Relaxed structures from a DFT study of K on C's site in SiC (F-43m)

They can include metastable forms and reference structures, such as a clean host or a free molecule. Learned potentials proposed many of the starting structures, and made any amorphous part.

A periodic cell (C71KSi72, charge +3), relaxed in r2SCAN:
144
Lattice="-8.7134 -6.535 6.535 -8.7134 -6.535 -6.535 8.7134 -6.535 6.535" pbc="T T T"
Si -6.113 -6.961 -3.937
C -7.642 -7.646 -3.245
C -5.427 -5.433 -3.247
Si -10.874 -8.704 -2.188
Si -6.524 -8.768 -2.123
Si -4.305 -6.556 -2.126
Si -8.708 -6.532 -2.148
C -9.805 -11.981 -1.085
C -5.443 -11.982 -1.084
C -11.963 -9.796 -1.096
C -7.634 -9.823 -1.072
C -3.263 -9.806 -1.087
C -9.798 -7.621 -1.088
C -5.442 -7.632 -1.071
C -3.254 -5.441 -1.074
Si -13.043 -13.067 0.005
Si -8.715 -13.062 0.009
Si -10.881 -10.89 -0.001
Si -6.532 -10.902 0.01
Si -2.205 -10.897 0.004
Si -8.716 -8.718 0.006
Si -4.355 -8.724 0.01
Si 0.004 -8.685 0.004
Si -6.537 -6.541 0.013
Si -2.166 -6.532 0.007
Si -4.369 -4.367 0.003
Si -2.227 -2.231 -0.017
C -9.803 -14.158 1.09
C -11.976 -11.983 1.09
C -7.624 -11.982 1.09
C -3.27 -11.982 1.09
K 1.102 -11.992 1.099
C -9.803 -9.806 1.089
C -5.443 -9.806 1.091
C -1.108 -9.784 1.07
C -7.624 -7.631 1.091
C -3.281 -7.608 1.085
C 1.089 -7.62 1.09
C -5.454 -5.446 1.09
C -1.082 -5.447 1.09
C -3.281 -3.286 1.094
C 1.09 -3.275 1.091
C -1.107 -1.109 1.108
Si -10.879 -13.074 2.181
Si -6.533 -13.062 2.17
Si -2.204 -13.067 2.175
Si -13.043 -10.898 2.175
Si -8.714 -10.901 2.171
Si -4.366 -10.89 2.182
Si -10.893 -8.724 2.17
Si -6.531 -8.718 2.174
Si -2.229 -8.664 2.197
Si 2.176 -8.686 2.175
Si -8.711 -6.541 2.169
Si -4.368 -6.527 2.176
Si 0.002 -6.524 2.184
Si -2.167 -4.362 2.172
Si 2.178 -4.371 2.184
Si 0.004 -2.208 2.176
Si -0.411 -10.479 2.587
C -11.963 -14.168 3.275
C -3.263 -14.158 3.266
C -7.634 -14.143 3.252
C -9.804 -11.981 3.265
C -5.443 -11.983 3.264
C -1.106 -11.996 3.287
C -11.984 -9.806 3.266
C -7.613 -9.821 3.253
C -3.283 -9.796 3.276
C 1.106 -9.784 3.287
C -9.805 -7.633 3.253
C -5.449 -7.621 3.268
C -1.091 -7.613 3.273
C 3.264 -7.625 3.264
C -3.255 -5.453 3.254
C 1.089 -5.448 3.273
C -1.085 -3.269 3.264
C 3.27 -3.283 3.272
Si -6.523 -15.196 4.303
Si -4.355 -13.062 4.348
Si -10.893 -10.902 4.349
Si -8.725 -8.768 4.305
Si 4.341 -8.725 4.347
Si -6.538 -6.532 4.328
Si -4.306 -4.338 4.306
Si -10.875 -15.26 4.367
Si -8.716 -13.063 4.355
Si -6.53 -10.901 4.355
Si -2.227 -10.873 4.409
Si 2.175 -10.897 4.386
Si -4.372 -8.704 4.368
Si -0.011 -8.662 4.412
Si -2.179 -6.527 4.367
Si 2.182 -6.528 4.359
Si -0.003 -4.365 4.359
Si 4.358 -4.368 4.367
C -7.641 -16.319 5.426
C -5.443 -14.148 5.443
C -7.623 -11.982 5.441
C -9.804 -9.818 5.443
C 3.263 -9.807 5.447
C -7.606 -7.644 5.427
C -3.27 -7.623 5.449
C 5.43 -7.633 5.439
C -5.428 -5.461 5.428
C -9.798 -14.16 5.451
C -3.279 -11.988 5.46
C 1.091 -11.982 5.452
C -5.448 -9.805 5.45
C -1.091 -9.797 5.463
C 1.099 -7.607 5.462
Si -6.124 -17.012 6.125
Si -9.124 -6.949 6.126
Si -4.305 -15.199 6.518
Si -6.537 -13.06 6.531
Si -2.166 -13.063 6.538
Si -8.71 -10.905 6.531
Si -4.367 -10.898 6.542
Si 0.002 -10.889 6.547
Si -6.538 -8.744 6.539
Si -2.179 -8.705 6.545
Si 2.181 -8.711 6.541
Si 4.347 -6.539 6.534
C -5.426 -16.32 7.643
C -3.253 -14.143 7.63
C -5.452 -11.983 7.624
C -1.08 -11.983 7.626
C -3.252 -9.822 7.62
C 1.089 -9.798 7.625
C -5.425 -7.646 7.605
C 3.269 -7.623 7.624
Si -4.367 -13.066 8.708
Si -2.166 -10.902 8.712
Si 2.177 -10.887 8.703
Si -4.305 -8.767 8.732
Si -0.003 -8.711 8.709
Si 4.359 -8.705 8.705
C -3.279 -11.976 9.79
C 1.09 -11.982 9.798
C -1.084 -9.809 9.803
C 3.272 -9.797 9.788
Si -2.228 -13.091 10.841
Si 0.005 -10.897 10.863
C -1.106 -11.967 11.962

A periodic cell (C71KSi72, atomic moments summing to 0.5 μB), relaxed in r2SCAN:
144
Lattice="-8.7134 -6.535 6.535 -8.7134 -6.535 -6.535 8.7134 -6.535 6.535" pbc="T T T"
C -9.823 -7.652 -5.404
Si -6.092 -6.982 -3.909
C -7.653 -7.654 -3.237
C -5.422 -5.421 -3.238
Si -10.873 -8.713 -2.183
Si -8.71 -6.54 -2.153
Si -6.515 -8.756 -2.139
Si -4.324 -6.566 -2.14
C -5.444 -11.984 -1.084
C -11.946 -9.801 -1.093
C -7.628 -9.824 -1.073
C -3.267 -9.807 -1.086
C -9.797 -7.626 -1.082
C -5.442 -7.637 -1.059
C -3.261 -5.454 -1.074
Si -8.713 -13.067 0.009
Si -10.878 -10.896 0
Si -6.532 -10.904 0.009
Si -2.19 -10.897 -0.002
Si -8.715 -8.723 0.008
Si -4.354 -8.724 0.015
Si 0.001 -8.701 0.002
Si -6.533 -6.548 0.016
Si -2.17 -6.537 0.009
Si -4.362 -4.368 0.006
Si -2.193 -2.202 -0.037
C -5.444 -14.159 1.094
C -11.98 -11.986 1.091
C -7.622 -11.986 1.091
C -3.264 -11.987 1.09
K 1.072 -12.008 1.052
C -9.802 -9.816 1.091
C -5.443 -9.813 1.093
C -1.112 -9.781 1.068
C -7.621 -7.637 1.09
C -3.275 -7.616 1.092
C 1.09 -7.627 1.091
C -5.454 -5.451 1.091
C -1.08 -5.452 1.093
C -3.27 -3.284 1.082
C 1.09 -3.275 1.089
Si -10.879 -13.076 2.182
Si -6.533 -13.068 2.175
Si -2.191 -13.079 2.18
Si -13.052 -10.895 2.182
Si -8.712 -10.903 2.178
Si -4.363 -10.897 2.181
Si -10.892 -8.721 2.164
Si -6.535 -8.724 2.18
Si -2.211 -8.681 2.204
Si 2.182 -8.7 2.178
Si -8.714 -6.55 2.167
Si -4.364 -6.532 2.178
Si 0.001 -6.529 2.186
Si -2.171 -4.36 2.17
Si 2.18 -4.372 2.183
Si -0.002 -2.2 2.177
Si -0.435 -10.456 2.626
C -9.804 -7.638 3.224
C -11.951 -14.172 3.275
C -3.266 -14.165 3.271
C -7.627 -14.149 3.256
C -9.804 -11.988 3.264
C -5.442 -11.985 3.265
C -1.11 -12.015 3.298
C -11.98 -9.808 3.27
C -7.624 -9.82 3.261
C -3.293 -9.801 3.276
C 1.123 -9.784 3.297
C -5.447 -7.627 3.263
C -1.09 -7.604 3.278
C 3.264 -7.627 3.264
C 1.091 -5.451 3.274
C -3.258 -5.449 3.256
C -1.083 -3.276 3.266
C 3.271 -3.3 3.276
Si -6.512 -15.222 4.324
Si -8.745 -8.737 4.339
Si -6.533 -6.544 4.341
Si -4.326 -4.333 4.327
Si -10.873 -15.263 4.365
Si -8.713 -13.069 4.355
Si -4.352 -13.061 4.354
Si -10.893 -10.914 4.355
Si -6.535 -10.9 4.354
Si -2.208 -10.873 4.395
Si 2.179 -10.899 4.382
Si -4.373 -8.711 4.365
Si -0.016 -8.682 4.397
Si 4.338 -8.724 4.354
Si -2.181 -6.526 4.363
Si 2.184 -6.535 4.362
Si -0.002 -4.367 4.361
Si 4.365 -4.378 4.362
C -9.822 -18.479 5.423
C -7.654 -16.316 5.421
C -5.442 -14.134 5.44
C -7.621 -11.988 5.444
C -9.805 -9.852 5.439
C -7.578 -7.653 5.424
C -3.266 -7.63 5.449
C 5.401 -7.637 5.441
C -5.418 -5.482 5.42
C -9.798 -14.162 5.451
C -3.273 -11.985 5.462
C 1.09 -11.987 5.454
C -5.446 -9.812 5.45
C -1.09 -9.8 5.475
C 3.263 -9.813 5.452
C 1.096 -7.613 5.463
C -1.089 -5.453 5.451
Si -6.08 -16.977 6.083
Si -9.187 -7.019 6.057
Si -4.326 -15.221 6.509
Si -6.532 -13.064 6.531
Si -2.169 -13.069 6.542
Si -8.714 -10.911 6.529
Si -4.363 -10.9 6.544
Si -6.533 -8.735 6.535
Si 2.184 -8.715 6.543
Si -4.34 -6.54 6.536
Si 4.346 -6.544 6.533
Si 0 -10.89 6.551
Si -2.178 -8.714 6.551
C -3.261 -14.151 7.622
C -5.452 -11.987 7.627
C -1.078 -11.985 7.626
C -3.257 -9.823 7.627
C 1.09 -9.801 7.626
C -5.417 -7.656 7.602
C -1.089 -7.625 7.626
C -5.419 -16.318 7.659
Si -4.36 -13.073 8.71
Si -2.169 -10.908 8.716
Si 2.179 -10.891 8.705
Si -4.321 -8.757 8.739
Si -0.001 -8.715 8.712
Si 4.364 -8.716 8.698
C -3.27 -11.993 9.796
C 1.09 -11.987 9.802
C -1.084 -9.81 9.798
C 3.273 -9.8 9.772
Si -2.191 -13.116 10.876
Si -0.001 -10.896 10.876

A periodic cell (C71KSi72, charge +2, atomic moments summing to 0.4 μB), relaxed in r2SCAN:
144
Lattice="-8.7134 -6.535 6.535 -8.7134 -6.535 -6.535 8.7134 -6.535 6.535" pbc="T T T"
Si -6.116 -6.963 -3.94
C -7.643 -7.652 -3.245
C -5.424 -5.434 -3.245
Si -10.873 -8.709 -2.184
Si -8.711 -6.535 -2.152
Si -6.521 -8.767 -2.128
Si -4.309 -6.558 -2.13
C -9.803 -11.984 -1.084
C -11.951 -9.799 -1.095
C -7.631 -9.824 -1.073
C -3.262 -9.809 -1.088
C -9.796 -7.625 -1.086
C -5.441 -7.635 -1.071
C -3.253 -5.445 -1.074
Si -8.713 -13.065 0.008
Si -10.879 -10.892 -0.002
Si -6.531 -10.904 0.009
Si -2.199 -10.896 0.008
Si -8.716 -8.72 0.006
Si -4.351 -8.723 0.012
Si 0.002 -8.696 0.002
Si -6.535 -6.544 0.011
Si -2.167 -6.537 0.009
Si -4.367 -4.368 0.004
Si -2.224 -2.234 -0.018
C -9.803 -14.158 1.091
C -11.977 -11.986 1.089
C -7.622 -11.983 1.09
C -3.267 -11.985 1.092
K 1.109 -11.915 1.114
C -9.801 -9.808 1.092
C -5.443 -9.809 1.089
C -1.113 -9.784 1.063
C -7.623 -7.634 1.091
C -3.278 -7.611 1.089
C 1.091 -7.627 1.09
C -5.453 -5.451 1.089
C -1.08 -5.449 1.088
C -3.276 -3.287 1.093
C 1.092 -3.278 1.09
C -1.105 -1.114 1.105
Si -10.879 -13.074 2.18
Si -6.532 -13.065 2.171
Si -2.199 -13.07 2.181
Si -13.046 -10.897 2.173
Si -8.713 -10.904 2.172
Si -4.366 -10.891 2.183
Si -10.894 -8.724 2.169
Si -6.528 -8.719 2.173
Si -2.217 -8.676 2.201
Si 2.18 -8.697 2.178
Si -8.709 -6.543 2.17
Si -4.365 -6.529 2.177
Si 0.003 -6.528 2.184
Si -2.167 -4.366 2.174
Si 2.18 -4.375 2.185
Si 0.006 -2.211 2.176
Si -0.451 -10.444 2.633
C -11.96 -14.17 3.274
C -3.263 -14.163 3.266
C -7.629 -14.146 3.252
C -9.803 -11.983 3.266
C -5.442 -11.985 3.264
C -1.107 -12.015 3.29
C -11.982 -9.809 3.267
C -7.611 -9.822 3.254
C -3.294 -9.799 3.275
C 1.119 -9.785 3.295
C -9.803 -7.635 3.255
C -5.449 -7.624 3.267
C -1.089 -7.604 3.274
C 3.267 -7.626 3.266
C -3.257 -5.45 3.256
C 1.091 -5.45 3.273
C -1.083 -3.272 3.263
C 3.271 -3.289 3.274
Si -6.517 -15.21 4.313
Si -10.892 -10.905 4.349
Si -8.723 -8.769 4.306
Si 4.342 -8.727 4.349
Si -6.533 -6.534 4.331
Si -4.318 -4.335 4.319
Si -10.873 -15.261 4.366
Si -8.713 -13.069 4.354
Si -4.351 -13.061 4.351
Si -6.528 -10.904 4.356
Si -2.212 -10.87 4.396
Si 2.176 -10.896 4.383
Si -4.371 -8.709 4.365
Si -0.014 -8.676 4.401
Si -2.179 -6.526 4.364
Si 2.181 -6.533 4.361
Si -0.002 -4.368 4.359
Si 4.36 -4.37 4.366
C -7.651 -16.32 5.419
C -9.797 -14.161 5.449
C -5.441 -14.14 5.442
C -7.623 -11.985 5.442
C -9.802 -9.819 5.441
C -7.606 -7.648 5.427
C -3.266 -7.628 5.448
C 5.433 -7.635 5.44
C -5.425 -5.479 5.424
C -3.273 -11.985 5.459
C 1.091 -11.985 5.452
C -5.448 -9.808 5.451
C -1.089 -9.8 5.474
C 3.266 -9.809 5.45
C 1.097 -7.61 5.463
C 3.272 -5.45 5.45
Si -6.085 -16.982 6.083
Si -9.104 -6.937 6.142
Si -4.313 -15.211 6.515
Si -6.534 -13.064 6.531
Si -2.166 -13.065 6.537
Si -8.709 -10.908 6.531
Si -4.363 -10.901 6.541
Si 0.002 -10.889 6.548
Si -6.534 -8.746 6.54
Si -2.175 -8.71 6.546
Si 2.181 -8.712 6.541
Si -4.332 -6.537 6.534
Si 4.35 -6.538 6.536
C -5.418 -16.319 7.649
C -3.253 -14.146 7.627
C -5.451 -11.985 7.626
C -1.078 -11.987 7.626
C -3.254 -9.823 7.622
C 1.09 -9.8 7.625
C -5.423 -7.652 7.603
C 3.272 -7.623 7.623
Si -4.364 -13.072 8.707
Si -2.164 -10.902 8.709
Si 2.181 -10.887 8.7
Si -4.309 -8.767 8.733
Si 0 -8.712 8.709
Si 4.358 -8.709 8.704
C -3.276 -11.979 9.79
C 1.093 -11.984 9.797
C -1.084 -9.811 9.801
C 3.272 -9.799 9.777
Si -2.224 -13.093 10.842
Si 0.009 -10.896 10.864
C -1.104 -11.972 11.961

A periodic cell (C71KSi72, charge +4, atomic moments summing to 0.4 μB), relaxed in r2SCAN:
144
Lattice="-8.7134 -6.535 6.535 -8.7134 -6.535 -6.535 8.7134 -6.535 6.535" pbc="T T T"
Si -6.123 -6.952 -3.944
C -7.638 -7.645 -3.248
C -5.427 -5.437 -3.248
Si -10.875 -8.704 -2.188
Si -6.524 -8.776 -2.116
Si -4.297 -6.556 -2.119
Si -8.706 -6.53 -2.143
C -9.804 -11.981 -1.086
C -11.966 -9.797 -1.096
C -7.635 -9.824 -1.07
C -3.261 -9.808 -1.085
C -9.797 -7.621 -1.09
C -5.443 -7.632 -1.077
C -3.252 -5.44 -1.072
Si -13.038 -13.065 0.008
Si -8.715 -13.061 0.01
Si -10.88 -10.89 -0.001
Si -6.532 -10.903 0.011
Si -2.21 -10.901 0.008
Si -8.716 -8.718 0.007
Si -4.355 -8.726 0.009
Si 0.006 -8.681 0.007
Si -6.537 -6.542 0.014
Si -2.165 -6.534 0.007
Si -4.369 -4.366 0.004
Si -2.234 -2.238 -0.018
C -11.973 -11.984 1.09
C -7.624 -11.983 1.09
C -3.273 -11.983 1.09
K 1.102 -11.993 1.101
C -9.803 -9.806 1.089
C -5.443 -9.806 1.091
C -1.106 -9.788 1.076
C -7.624 -7.632 1.091
C -3.281 -7.61 1.083
C 1.089 -7.619 1.09
C -5.453 -5.447 1.09
C -1.082 -5.447 1.089
C -3.282 -3.286 1.097
C 1.091 -3.278 1.091
C -1.105 -1.108 1.103
Si -10.877 -13.074 2.182
Si -6.533 -13.062 2.169
Si -2.209 -13.065 2.172
Si -13.038 -10.902 2.172
Si -8.714 -10.903 2.169
Si -4.367 -10.891 2.182
Si -10.893 -8.726 2.171
Si -6.531 -8.717 2.173
Si -2.235 -8.658 2.197
Si 2.173 -8.682 2.172
Si -8.71 -6.542 2.168
Si -4.369 -6.529 2.175
Si 0.002 -6.524 2.184
Si -2.166 -4.362 2.172
Si 2.178 -4.373 2.184
Si 0.007 -2.214 2.173
Si -0.403 -10.488 2.581
C -11.965 -14.169 3.275
C -3.261 -14.157 3.265
C -7.635 -14.143 3.251
C -9.803 -11.982 3.267
C -5.443 -11.983 3.266
C -1.105 -11.994 3.285
C -11.986 -9.809 3.265
C -7.612 -9.822 3.251
C -3.281 -9.796 3.276
C 1.103 -9.787 3.285
C -9.805 -7.633 3.258
C -5.449 -7.622 3.27
C -1.091 -7.617 3.274
C 3.264 -7.627 3.264
C -3.253 -5.456 3.252
C 1.089 -5.448 3.273
C -1.084 -3.268 3.264
C 3.27 -3.28 3.273
Si -6.524 -15.19 4.297
Si -4.354 -13.063 4.347
Si -10.893 -10.902 4.347
Si -8.724 -8.775 4.298
Si 4.341 -8.727 4.347
Si -6.541 -6.531 4.323
Si -4.298 -4.34 4.3
Si -10.875 -15.261 4.368
Si -8.716 -13.065 4.355
Si -6.531 -10.901 4.355
Si -2.235 -10.875 4.416
Si 2.173 -10.9 4.39
Si -4.372 -8.704 4.369
Si -0.011 -8.656 4.418
Si -2.179 -6.528 4.369
Si 2.182 -6.529 4.359
Si -0.003 -4.366 4.359
Si 4.359 -4.368 4.368
C -7.638 -16.322 5.429
C -5.443 -14.152 5.441
C -7.623 -11.983 5.441
C -9.804 -9.815 5.442
C 3.263 -9.809 5.446
C -7.609 -7.643 5.43
C 5.433 -7.635 5.439
C -5.429 -5.459 5.429
C 3.27 -5.449 5.449
C -9.797 -14.163 5.451
C -3.28 -11.991 5.462
C 1.091 -11.983 5.455
C -5.449 -9.804 5.45
C -1.091 -9.799 5.458
C -3.272 -7.622 5.45
C 1.1 -7.608 5.464
Si -6.133 -17.023 6.132
Si -9.114 -6.941 6.133
Si -4.298 -15.193 6.517
Si -6.537 -13.06 6.531
Si -2.165 -13.064 6.539
Si -8.709 -10.906 6.531
Si -4.367 -10.897 6.542
Si 0.002 -10.89 6.548
Si -6.54 -8.75 6.542
Si -2.178 -8.704 6.544
Si 2.181 -8.713 6.542
Si 4.346 -6.54 6.534
C -5.428 -16.322 7.637
C -3.252 -14.144 7.633
C -5.451 -11.984 7.623
C -1.081 -11.984 7.626
C -3.251 -9.822 7.617
C 1.088 -9.799 7.624
C -5.426 -7.646 7.611
C -1.089 -7.624 7.625
C 3.27 -7.625 7.624
Si -4.368 -13.068 8.708
Si -2.165 -10.901 8.711
Si 2.176 -10.888 8.702
Si -4.298 -8.775 8.732
Si -0.003 -8.713 8.708
Si 4.359 -8.704 8.705
C -3.28 -11.975 9.788
C 1.09 -11.983 9.796
C -1.084 -9.81 9.805
C 3.271 -9.798 9.792
Si -2.235 -13.092 10.835
Si 0.007 -10.9 10.859
C -1.105 -11.971 11.964

A periodic cell (C35KSi36, atomic moments summing to 0.5 μB), relaxed in r2SCAN:
72
Lattice="0 -4.3567 8.7134 8.7134 0 4.3567 -4.3567 8.7134 0" pbc="T T T"
C -1.124 3.27 1.015
K 1.35 1.324 1.331
Si -2.207 4.345 2.175
Si 0.036 6.469 2.159
Si 2.633 -0.523 2.618
Si -0.487 2.642 2.618
C -1.097 5.432 3.245
C 3.266 5.409 3.238
C 1.114 7.584 3.237
C 1.046 -1.141 3.271
C -1.098 1.038 3.265
C 3.304 1.062 3.269
C 1.121 3.268 3.275
Si 2.181 2.154 4.349
Si 6.525 2.155 4.324
Si 4.351 4.328 4.324
Si 2.158 6.47 4.33
Si -0.002 -0.018 4.352
Si 4.407 -0.042 4.363
Si -0.031 4.335 4.365
Si -2.175 6.482 4.372
C 3.271 -1.108 5.403
C 1.092 1.073 5.416
C 5.465 1.074 5.442
C 3.269 3.248 5.412
C -3.277 5.401 5.442
C 1.077 5.42 5.429
C 5.426 5.433 5.422
C 3.224 7.557 5.428
C -1.103 3.232 5.459
Si -0.01 -2.203 6.506
Si 4.366 -2.17 6.522
Si 2.21 -0.012 6.508
Si 6.552 -0.027 6.516
Si -0.006 2.153 6.522
Si 4.348 2.179 6.513
Si -2.189 4.312 6.525
Si 2.171 4.33 6.51
Si 4.337 6.501 6.51
C 1.038 -1.094 7.571
C 5.497 -1.116 7.589
C -1.099 1.058 7.597
C 3.266 1.112 7.588
C -3.274 3.187 7.561
C 1.085 3.238 7.6
C 5.409 3.254 7.604
C -1.08 5.366 7.584
C 3.262 5.415 7.601
Si 2.655 -1.726 8.192
Si 4.357 -0.031 8.632
Si 6.545 -2.197 8.678
Si -0.009 -0.02 8.677
Si -2.192 2.134 8.683
Si 2.18 2.162 8.675
Si 6.507 2.181 8.711
Si 0.001 4.324 8.676
Si 4.338 4.325 8.688
C -1.068 3.206 9.747
C 5.43 -3.297 9.755
C 3.294 -1.103 9.814
C 7.62 -1.118 9.78
C 1.105 1.04 9.767
C 5.435 1.05 9.762
C 3.256 3.235 9.774
Si 4.344 2.116 10.832
Si 2.154 4.319 10.833
Si 4.375 -2.205 10.86
Si 2.19 -0.028 10.868
Si 6.526 -0.028 10.859
C 7.57 -3.284 11.906
C 5.443 -1.118 11.955
Si 4.136 4.121 12.827

A periodic cell (C35KSi36, charge +4, net moment 1 μB), relaxed in HSE06:
72
Lattice="0 -4.3567 8.7134 8.7134 0 4.3567 -4.3567 8.7134 0" pbc="T T T"
K 1.12 1.069 1.117
C -1.112 3.291 1.07
Si -2.242 4.404 2.186
Si 0.047 6.48 2.176
Si 2.597 -0.421 2.598
Si -0.4 2.585 2.565
C 1.073 -1.108 3.29
C -1.102 1.09 3.287
C 3.291 1.102 3.283
C 1.101 3.283 3.278
C -1.092 5.439 3.273
C 3.261 5.427 3.256
C 1.094 7.615 3.264
Si 4.347 4.34 4.347
Si 2.144 6.478 4.341
Si 0.004 0.011 4.383
Si 4.413 0.001 4.402
Si 2.178 2.183 4.375
Si 6.507 2.181 4.357
Si -0.013 4.388 4.412
Si -2.18 6.489 4.412
C 3.274 -1.088 5.45
C 1.076 1.113 5.437
C 3.265 3.266 5.441
C 5.422 5.454 5.432
C 5.458 1.106 5.463
C -1.099 3.273 5.464
C -3.284 5.428 5.459
C 1.102 5.432 5.457
C 3.251 7.613 5.458
Si -0.002 -2.18 6.508
Si 6.526 0.02 6.533
Si 2.186 0.063 6.486
Si 4.352 2.195 6.534
Si 2.192 4.342 6.548
Si -2.196 4.36 6.526
Si 4.353 6.515 6.534
Si 0.058 6.551 6.502
Si -0.008 2.188 6.551
C 1.07 -1.069 7.598
C 5.464 -1.08 7.618
C -1.094 1.09 7.627
C 3.273 1.095 7.618
C -3.265 3.247 7.613
C 1.085 3.269 7.624
C 5.436 3.272 7.629
C -1.077 5.436 7.607
C 3.268 5.449 7.62
Si 2.565 -1.779 8.306
Si 6.551 -2.17 8.703
Si 0.001 0.026 8.71
Si 4.407 0.045 8.691
Si -2.188 2.151 8.717
Si 2.176 2.182 8.696
Si 0.02 4.358 8.708
Si 4.34 4.357 8.708
Si 6.488 2.203 8.765
C 5.439 -3.256 9.777
C 3.288 -1.08 9.802
C 7.627 -1.086 9.799
C 1.105 1.074 9.786
C 5.457 1.076 9.815
C -1.072 3.245 9.786
C 3.261 3.259 9.793
Si 4.335 2.127 10.844
Si 2.131 4.347 10.829
Si 4.386 -2.183 10.881
Si 2.175 0.008 10.873
Si 6.548 -0.014 10.905
C 7.599 -3.253 11.96
C 5.444 -1.095 11.976
Si 3.957 3.972 12.676

A periodic cell (C35KSi36, charge +3), relaxed in HSE06:
72
Lattice="0 -4.3567 8.7134 8.7134 0 4.3567 -4.3567 8.7134 0" pbc="T T T"
K 1.134 1.058 1.126
C -1.117 3.293 1.064
Si -2.238 4.398 2.185
Si 0.041 6.485 2.178
Si 2.62 -0.446 2.622
Si -0.408 2.604 2.576
C 1.066 -1.11 3.294
C -1.103 1.092 3.287
C 3.295 1.107 3.285
C 1.11 3.285 3.28
C -1.093 5.434 3.271
C 3.261 5.425 3.256
C 1.099 7.614 3.264
Si 4.348 4.341 4.347
Si 2.148 6.484 4.341
Si 0.002 0.011 4.377
Si 4.407 -0.002 4.397
Si 2.183 2.187 4.369
Si 6.509 2.184 4.355
Si -0.013 4.381 4.405
Si -2.179 6.494 4.406
C 1.078 1.115 5.433
C 3.267 3.268 5.442
C 5.421 5.457 5.433
C 3.273 -1.089 5.455
C 5.459 1.104 5.463
C -1.099 3.272 5.468
C -3.282 5.428 5.46
C 1.1 5.434 5.455
C 3.249 7.613 5.465
Si -0.004 -2.177 6.511
Si 6.53 0.019 6.537
Si 2.184 0.058 6.491
Si 4.353 2.196 6.535
Si 2.191 4.343 6.548
Si -2.195 4.356 6.533
Si 4.351 6.522 6.539
Si 0.054 6.552 6.509
Si -0.009 2.189 6.55
C 1.064 -1.067 7.592
C 5.468 -1.079 7.618
C -1.094 1.09 7.625
C 3.272 1.098 7.617
C -3.267 3.245 7.613
C 1.086 3.267 7.623
C 5.432 3.273 7.629
C -1.076 5.43 7.606
C 3.267 5.448 7.621
Si 2.575 -1.767 8.289
Si 6.55 -2.169 8.702
Si -0.003 0.022 8.707
Si 4.403 0.041 8.69
Si -2.186 2.157 8.715
Si 2.175 2.181 8.696
Si 0.014 4.354 8.704
Si 4.339 4.357 8.708
Si 6.493 2.206 8.76
C 5.437 -3.258 9.776
C 3.292 -1.079 9.8
C 7.626 -1.085 9.799
C 1.104 1.071 9.788
C 5.455 1.08 9.813
C -1.069 3.242 9.781
C 3.258 3.259 9.791
Si 4.334 2.132 10.849
Si 2.133 4.348 10.834
Si 4.381 -2.181 10.883
Si 2.18 0.003 10.875
Si 6.546 -0.012 10.904
C 7.594 -3.249 11.957
C 5.444 -1.093 11.976
Si 3.942 3.962 12.667

A periodic cell (C35KSi36, charge +2, net moment 1 μB), relaxed in HSE06:
72
Lattice="0 -4.3567 8.7134 8.7134 0 4.3567 -4.3567 8.7134 0" pbc="T T T"
K 1.146 1.126 1.136
C -1.115 3.302 1.057
Si -2.215 4.391 2.197
Si 0.048 6.489 2.183
Si 2.62 -0.439 2.62
Si -0.432 2.637 2.612
C 1.073 -1.107 3.299
C -1.096 1.083 3.297
C 3.304 1.106 3.292
C 1.125 3.296 3.295
C 3.271 5.434 3.266
C -1.085 5.453 3.278
C 1.108 7.619 3.269
Si 0.009 0.017 4.383
Si 4.414 0.001 4.404
Si -2.202 2.213 4.398
Si 2.188 2.192 4.375
Si 6.52 2.192 4.364
Si 4.357 4.349 4.356
Si -0.007 4.378 4.403
Si -2.168 6.503 4.41
Si 2.153 6.487 4.352
C 3.28 -1.08 5.448
C 1.091 1.117 5.441
C 3.275 3.274 5.448
C 5.43 5.462 5.446
C 5.467 1.109 5.472
C -1.092 3.274 5.48
C -3.272 5.433 5.468
C 1.103 5.447 5.464
C 3.255 7.619 5.47
Si 0.005 -2.169 6.523
Si 4.4 -2.15 6.532
Si 2.198 0.048 6.511
Si 4.358 2.206 6.545
Si -2.181 4.36 6.543
Si 2.193 4.353 6.55
Si 4.359 6.527 6.545
Si 6.542 0.021 6.55
Si 0.001 2.191 6.554
C 1.062 -1.06 7.595
C 5.484 -1.077 7.625
C -1.09 1.096 7.63
C 3.278 1.116 7.624
C -3.261 3.249 7.619
C 1.094 3.272 7.631
C 5.432 3.282 7.636
C -1.067 5.418 7.611
C 3.274 5.453 7.629
Si 2.623 -1.727 8.265
Si 6.557 -2.162 8.708
Si 0.001 0.018 8.708
Si 4.393 0.03 8.693
Si -2.181 2.16 8.723
Si 2.183 2.186 8.703
Si 0.016 4.358 8.707
Si 4.348 4.361 8.714
C 5.443 -3.254 9.784
C 3.303 -1.071 9.829
C 7.632 -1.082 9.808
C 1.111 1.071 9.794
C 5.459 1.089 9.813
C -1.061 3.243 9.786
C 3.265 3.265 9.8
Si 2.141 4.352 10.842
Si 4.383 -2.172 10.891
Si 2.19 0 10.888
Si 6.547 -0.002 10.904
Si 4.345 2.134 10.852
C 7.601 -3.247 11.964
C 5.451 -1.088 11.983
Si 3.96 3.974 12.685
